Relaxed structures: NaLiTaNbO6

A uniaxial stress strained NaLiTaNbO6 along [1-100]. Positive strain is tensile. Indices refer to the conventional cell of the ordered crystal (R3). The atoms and the rest of the lattice relaxed, so that the only stress is the imposed one.

NaLiTaNbO6 (R3), -0.5% uniaxial strain along [1-100], relaxed in PBE (VASP):
10
Lattice="-1.5463 2.6936 -4.6485 3.0972 -0.0041 -4.6524 -1.5461 -2.7014 -4.6531" pbc="T T T"
Na 0.003 -0.004 -10.296
O 0.278 -1.633 -8.355
O -1.527 0.558 -8.357
O 1.263 1.043 -8.355
Nb -0.003 -0.001 -7.016
O -1.145 -1.186 -6.063
O 1.597 -0.418 -6.068
O -0.436 1.581 -6.062
Ta 3.09 -0.006 -4.65
Li -0.001 0.007 -3.011

NaLiTaNbO6 (R3), +0.5% uniaxial strain along [1-100], relaxed in PBE (VASP):
10
Lattice="-1.5661 2.6953 -4.644 3.1241 0.0037 -4.6391 -1.5657 -2.6873 -4.6395" pbc="T T T"
Na -0.005 0.004 -10.281
Ta -3.124 0.01 -9.281
O 0.286 -1.601 -8.337
O -1.559 0.568 -8.334
O 1.251 1.065 -8.336
Nb 0.002 0.001 -6.998
O -1.16 -1.173 -6.053
O -0.457 1.593 -6.053
O 1.596 -0.398 -6.047
Li 0.003 -0.008 -3

NaLiTaNbO6 (R3), +1% uniaxial strain along [1-100], relaxed in PBE (VASP):
10
Lattice="-1.5787 2.6963 -4.6426 3.1357 0.0061 -4.6318 -1.5766 -2.6807 -4.6342" pbc="T T T"
Na -0.013 0.007 -10.275
Ta -3.14 0.021 -9.274
O 0.286 -1.587 -8.329
O -1.58 0.573 -8.324
O 1.238 1.075 -8.327
Nb 0.003 0.002 -6.99
O -1.171 -1.168 -6.049
O 1.592 -0.39 -6.037
O -0.47 1.598 -6.049
Li 0.01 -0.016 -2.994

NaLiTaNbO6 (R3), +1% uniaxial strain along [1-100], other dimensions held, relaxed in PBE (VASP):
10
Lattice="-1.5711 2.6943 -4.6459 3.1423 0 -4.6459 -1.5711 -2.6943 -4.6459" pbc="T T T"
Na 0 -0.007 -10.295
Ta -3.132 0.005 -9.288
O 0.308 -1.602 -8.349
O -1.563 0.552 -8.344
O 1.251 1.066 -8.344
Nb 0.008 -0.004 -7.004
O -1.158 -1.184 -6.067
O 1.603 -0.397 -6.054
O -0.463 1.585 -6.059
Li 0.003 -0.013 -2.993
